Relaxed structures: CdSe

The outermost plane of Se on both faces of a (110) film of CdSe was replaced by S or Te. The film has 8 atoms in its cell. They relaxed, at the in-plane lattice that an earlier step gave it.

A (110) film of CdSe, about 8 Å thick, relaxed in PBEsol (GPAW):
8
Lattice="3.9792 0 0 0 5.6274 0 0 0 18.9688" pbc="T T F"
Se 1.99 0 6.385
Cd 1.99 2.814 6.837
Cd 0 0 8.149
Se 0 2.814 8.579
Se 1.99 0 10.39
Cd 1.99 2.814 10.82
Cd 0 0 12.132
Se 0 2.814 12.584

A (110) film of CdSe, about 8 Å thick, relaxed in PBE (our DFT code):
8
Lattice="3.9792 0 0 0 5.6274 0 0 0 18.9688" pbc="T T F"
Se 1.99 0 6.221
Cd 1.99 2.814 6.739
Cd 0 0 8.042
Se 0 2.814 8.536
Se 1.99 0 10.432
Cd 1.99 2.814 10.927
Cd 0 0 12.23
Se 0 2.814 12.748

A (110) film of CdSe, about 8 Å thick, relaxed in r2SCAN (our DFT code):
8
Lattice="3.9792 0 0 0 5.6274 0 0 0 18.9688" pbc="T T F"
Se 1.99 0 6.297
Cd 1.99 2.814 6.785
Cd 0 0 8.093
Se 0 2.814 8.545
Se 1.99 0 10.424
Cd 1.99 2.814 10.876
Cd 0 0 12.184
Se 0 2.814 12.672

A (110) film of CdSe, about 8 Å thick, with S for the outermost Se, relaxed in PBEsol (GPAW):
8
Lattice="3.9792 0 0 0 5.6274 0 0 0 19.215" pbc="T T F"
S 1.99 0 6.639
Cd 1.99 2.814 6.991
Cd 0 0 8.2
Se 0 2.814 8.689
Se 1.99 0 10.526
Cd 1.99 2.814 11.015
Cd 0 0 12.224
S 0 2.814 12.576

A (110) film of CdSe, about 8 Å thick, with S for the outermost Se, relaxed in PBE (our DFT code):
8
Lattice="3.9792 0 0 0 5.6274 0 0 0 19.215" pbc="T T F"
S 1.99 0 6.482
Cd 1.99 2.814 6.873
Cd 0 0 8.093
Se 0 2.814 8.63
Se 1.99 0 10.585
Cd 1.99 2.814 11.122
Cd 0 0 12.342
S 0 2.814 12.733

A (110) film of CdSe, about 8 Å thick, with S for the outermost Se, relaxed in r2SCAN (our DFT code):
8
Lattice="3.9792 0 0 0 5.6274 0 0 0 19.215" pbc="T T F"
S 1.99 0 6.557
Cd 1.99 2.814 6.924
Cd 0 0 8.157
Se 0 2.814 8.647
Se 1.99 0 10.568
Cd 1.99 2.814 11.058
Cd 0 0 12.291
S 0 2.814 12.658

A (110) film of CdSe, about 8 Å thick, with Te for the outermost Se, relaxed in PBEsol (GPAW):
8
Lattice="3.9792 0 0 0 5.6274 0 0 0 19.215" pbc="T T F"
Te 1.99 0 6.222
Cd 1.99 2.814 6.975
Cd 0 0 8.32
Se 0 2.814 8.77
Se 1.99 0 10.445
Cd 1.99 2.814 10.895
Cd 0 0 12.24
Te 0 2.814 12.993

A (110) film of CdSe, about 8 Å thick, with Te for the outermost Se, relaxed in PBE (our DFT code):
8
Lattice="3.9792 0 0 0 5.6274 0 0 0 19.215" pbc="T T F"
Te 1.99 0 6.022
Cd 1.99 2.814 6.901
Cd 0 0 8.218
Se 0 2.814 8.752
Se 1.99 0 10.463
Cd 1.99 2.814 10.997
Cd 0 0 12.314
Te 0 2.814 13.193

A (110) film of CdSe, about 8 Å thick, with Te for the outermost Se, relaxed in r2SCAN (our DFT code):
8
Lattice="3.9792 0 0 0 5.6274 0 0 0 19.215" pbc="T T F"
Te 1.99 0 6.115
Cd 1.99 2.814 6.939
Cd 0 0 8.256
Se 0 2.814 8.751
Se 1.99 0 10.464
Cd 1.99 2.814 10.959
Cd 0 0 12.276
Te 0 2.814 13.1
